Relaxed structures: SrWF5

In SrWF5, one W atom in 4 was replaced by Nb or Mo. All runs used one cell of 28 atoms, in which the atoms and the lattice relaxed.

SrWF5 (C2/c), relaxed in r2SCAN+D3(BJ)-ATM:
{"group": "C2/c", "cell": {"a": 9.145, "b": 6.451, "c": 8.09, "beta": 110.53}, "sites": [["F", "4e", 0, 0.1028, 0.75], ["F", "8f", 0.0623, 0.3056, 0.0173], ["F", "8f", 0.2203, 0.0692, 0.6127], ["Sr", "4e", 0, 0.4813, 0.25], ["W", "4a", 0, 0, 0]]}

SrWF5 (C2/c), relaxed in HSEsol:
{"group": "C2/c", "cell": {"a": 9.495, "b": 6.889, "c": 7.882, "beta": 114.01}, "sites": [["F", "4e", 0, 0.1068, 0.75], ["F", "8f", 0.0022, 0.298, 0.4891], ["F", "8f", 0.2237, 0.0042, 0.1157], ["Sr", "4e", 0, 0.4823, 0.75], ["W", "4a", 0, 0, 0]]}

Nb substituting for W in SrWF5 (C2/c), 1 in 4, relaxed in r2SCAN:
{"group": "P-1", "cell": {"a": 6.942, "b": 8.156, "c": 9.66, "alpha": 79.7, "beta": 89.9, "gamma": 64.87}, "sites": [["F", "2i", 0.0147, 0.7464, 0.1258], ["F", "2i", 0.0433, 0.5096, 0.7414], ["F", "2i", 0.0586, 0.8897, 0.8317], ["F", "2i", 0.1974, 0.0073, 0.4929], ["F", "2i", 0.2002, 0.607, 0.4189], ["F", "2i", 0.2997, 0.3911, 0.0813], ["F", "2i", 0.3089, 0.9914, 0.0081], ["F", "2i", 0.4394, 0.1114, 0.667], ["F", "2i", 0.4538, 0.4948, 0.7564], ["F", "2i", 0.4856, 0.2482, 0.3754], ["Nb", "1a", 0, 0, 0], ["Sr", "2i", 0.137, 0.7498, 0.6237], ["Sr", "2i", 0.3614, 0.2501, 0.8749], ["W", "1f", 0.5, 0, 0.5], ["W", "2i", 0.2518, 0.4967, 0.251]]}

Nb substituting for W in SrWF5 (C2/c), 1 in 4, relaxed in PBEsol:
{"group": "P-1", "cell": {"a": 7.037, "b": 8.02, "c": 9.53, "alpha": 78.04, "beta": 89.86, "gamma": 64.51}, "sites": [["F", "2i", 0.0545, 0.8855, 0.8289], ["F", "2i", 0.0611, 0.4904, 0.7515], ["F", "2i", 0.1766, 0.6292, 0.4125], ["F", "2i", 0.2046, 0.0028, 0.4999], ["F", "2i", 0.2527, 0.7563, 0.1228], ["F", "2i", 0.2768, 0.2603, 0.3694], ["F", "2i", 0.288, 0.0178, 0.9876], ["F", "2i", 0.2947, 0.4055, 0.0709], ["F", "2i", 0.4496, 0.1141, 0.6665], ["F", "2i", 0.4665, 0.5182, 0.7385], ["Nb", "1a", 0, 0, 0], ["Sr", "2i", 0.1247, 0.7515, 0.6232], ["Sr", "2i", 0.388, 0.2533, 0.8749], ["W", "1f", 0.5, 0, 0.5], ["W", "2i", 0.2242, 0.5226, 0.2392]]}

Nb substituting for W in SrWF5 (C2/c), 1 in 4, relaxed in r2SCAN+D3(BJ)-ATM:
{"group": "P-1", "cell": {"a": 6.912, "b": 8.133, "c": 9.65, "alpha": 100.05, "beta": 90.1, "gamma": 115.05}, "sites": [["F", "2i", 0.0499, 0.5049, 0.7558], ["F", "2i", 0.0506, 0.1097, 0.8309], ["F", "2i", 0.1944, 0.3931, 0.4195], ["F", "2i", 0.2039, 0.0062, 0.5071], ["F", "2i", 0.2399, 0.2541, 0.126], ["F", "2i", 0.267, 0.7517, 0.3756], ["F", "2i", 0.3031, 0.9943, 0.9917], ["F", "2i", 0.3096, 0.6084, 0.0815], ["F", "2i", 0.4451, 0.4912, 0.7415], ["F", "2i", 0.4495, 0.8885, 0.6671], ["Nb", "1a", 0, 0, 0], ["Sr", "2i", 0.113, 0.2499, 0.6241], ["Sr", "2i", 0.3857, 0.7499, 0.8752], ["W", "1f", 0.5, 0, 0.5], ["W", "2i", 0.2533, 0.5033, 0.2515]]}

Mo substituting for W in SrWF5 (C2/c), 1 in 4, spin-polarized, relaxed in r2SCAN:
{"group": "P-1", "cell": {"a": 6.996, "b": 8.179, "c": 9.652, "alpha": 79.33, "beta": 89.32, "gamma": 64.73}, "sites": [["F", "2i", 0.0294, 0.5235, 0.7313], ["F", "2i", 0.037, 0.7478, 0.1245], ["F", "2i", 0.0745, 0.8832, 0.8283], ["F", "2i", 0.1939, 0.0248, 0.4819], ["F", "2i", 0.2197, 0.6164, 0.4225], ["F", "2i", 0.2863, 0.3825, 0.0781], ["F", "2i", 0.3072, 0.9699, 0.0217], ["F", "2i", 0.4138, 0.1127, 0.6744], ["F", "2i", 0.4643, 0.4758, 0.7685], ["F", "2i", 0.4721, 0.2504, 0.3762], ["Mo", "1a", 0, 0, 0], ["Sr", "2i", 0.159, 0.75, 0.6252], ["Sr", "2i", 0.3345, 0.2491, 0.8758], ["W", "1f", 0.5, 0, 0.5], ["W", "2i", 0.2538, 0.4994, 0.2503]]}

Mo substituting for W in SrWF5 (C2/c), 1 in 4, spin-polarized, relaxed in PBEsol:
{"group": "P-1", "cell": {"a": 6.967, "b": 8.148, "c": 9.591, "alpha": 79.32, "beta": 89.41, "gamma": 64.77}, "sites": [["F", "2i", 0.0294, 0.5235, 0.7331], ["F", "2i", 0.0365, 0.7478, 0.1243], ["F", "2i", 0.0729, 0.884, 0.8278], ["F", "2i", 0.1939, 0.0243, 0.4835], ["F", "2i", 0.217, 0.6166, 0.4229], ["F", "2i", 0.2891, 0.3827, 0.0775], ["F", "2i", 0.3069, 0.9706, 0.0207], ["F", "2i", 0.4158, 0.1133, 0.6744], ["F", "2i", 0.4641, 0.4757, 0.7669], ["F", "2i", 0.4726, 0.2505, 0.3762], ["Mo", "1a", 0, 0, 0], ["Sr", "2i", 0.1574, 0.75, 0.6254], ["Sr", "2i", 0.3359, 0.2488, 0.8759], ["W", "1f", 0.5, 0, 0.5], ["W", "2i", 0.2538, 0.4996, 0.2502]]}

Mo substituting for W in SrWF5 (C2/c), 1 in 4, spin-polarized, relaxed in r2SCAN+D3(BJ)-ATM:
{"group": "P-1", "cell": {"a": 6.981, "b": 8.155, "c": 9.641, "alpha": 79.35, "beta": 89.24, "gamma": 64.66}, "sites": [["F", "2i", 0.0297, 0.5232, 0.7303], ["F", "2i", 0.0367, 0.7476, 0.1242], ["F", "2i", 0.0753, 0.8828, 0.8282], ["F", "2i", 0.1936, 0.0248, 0.4813], ["F", "2i", 0.2216, 0.6167, 0.4224], ["F", "2i", 0.2845, 0.3823, 0.0782], ["F", "2i", 0.3076, 0.9696, 0.0222], ["F", "2i", 0.4123, 0.1118, 0.675], ["F", "2i", 0.4638, 0.4759, 0.7693], ["F", "2i", 0.4726, 0.2507, 0.3765], ["Mo", "1a", 0, 0, 0], ["Sr", "2i", 0.159, 0.75, 0.6252], ["Sr", "2i", 0.3343, 0.249, 0.8759], ["W", "1f", 0.5, 0, 0.5], ["W", "2i", 0.2539, 0.4994, 0.2503]]}
